Monoclinic CaCd4ZnTe6 from first principles

This crystal was derived from MgCd4ZnTe6 (Cm; itself made from CdTe by substitution) by replacing Mg by Ca.

Our DFT code relaxed the cell in r2SCAN, with our DFT code's soft PAW datasets, plane waves to 500 eV, Gaussian smearing of 0.02 eV. That geometry also served for the hybrid HSE06@PBE (GPAW). A copy was also relaxed with PBE (our DFT code).

Computing times, on virtual CPUs of a shared Intel Xeon (Granite Rapids) server
Method | k-points | One run
r2SCAN (our DFT code) | 5×5×5 | 2.3 min on 4 CPUs
r2SCAN (VASP) | 5×5×5 | not given
PBE (our DFT code) | 5×5×5 | 1.8 min on 2 CPUs
HSE06@PBE (GPAW) | 3×3×3 | not given
One run is the wall time to compute the 12-atom cell from scratch, at fixed geometry with those k-points, plus any analysis of its bands, orbitals and charges, which differs between methods.

Spin-orbit coupling is left out of the properties listed below, though the crystal holds Te.

The crystal is monoclinic (Cm). Its primitive cell in POSCAR format:
CaCd4ZnTe6
1.0
1.3331 -4.4226 0
-8.0814 -0.0237 0.0305
-2.634 1.6183 -11.887
Ca Zn Cd Te
1 1 4 6
Direct
0.6614 0.986 0.3367
0.9981 0.4888 0.5074
0.998 0.0033 0.9927
0.338 0.5073 0.1687
0.335 0.0019 0.668
0.6667 0.5054 0.8281
0.5022 0.1322 0.8722
0.8354 0.6316 0.0392
0.1664 0.1376 0.1952
0.4897 0.586 0.3935
0.8467 0.1426 0.5508
0.1624 0.6273 0.6976

At 0 K, the machine-learned potential PET-OMat-S finds no imaginary vibration in a supercell of 48 atoms.

Property | Method and value
Band gap (eV) | r2SCAN gives 1.35, HSE06@PBE gives 1.56, PBE gives 0.82
Formation energy (eV/atom) | r2SCAN gives −0.718, PBE gives −0.596
Volume per atom (Å³) | r2SCAN gives 35.46, PBE gives 36.39
Harmonic-mean electron mass (m_e) | r2SCAN gives 0.121, PBE gives 0.089
Harmonic-mean hole mass (m_e) | r2SCAN gives 0.30, PBE gives 0.23

In r2SCAN the gap is direct; the valence edge is mainly Te p; the conduction edge is mainly Cd s and Te s.